Relaxed structures: MgMnS2

In MgMnS2, every S atom was replaced by O, Se or Te. Each began in the structure of MgMnS2, and the atoms and the lattice relaxed within its symmetry.

MgMnTe2 (P-3m1), spin-polarized, not the ground state, relaxed in PBE (VASP):
{"group": "P-3m1", "cell": {"a": 4.196, "c": 6.762}, "sites": [["Mg", "1b", 0, 0, 0.5], ["Mn", "1a", 0, 0, 0], ["Te", "2d", "1/3", "2/3", 0.7571]]}

MgMnSe2 (Cm), held on the lattice of MgMnS2, spin-polarized, relaxed in PBE (VASP):
{"group": "Cm", "cell": {"a": 6.292, "b": 3.635, "c": 6.622, "beta": 108.06}, "sites": [["Mg", "2a", 0.1677, 0, 0.501], ["Mn", "2a", 0.0003, 0, 0.999], ["Se", "2a", 0.0889, 0.5, 0.7614], ["Se", "2a", 0.4127, 0, 0.2385]]}
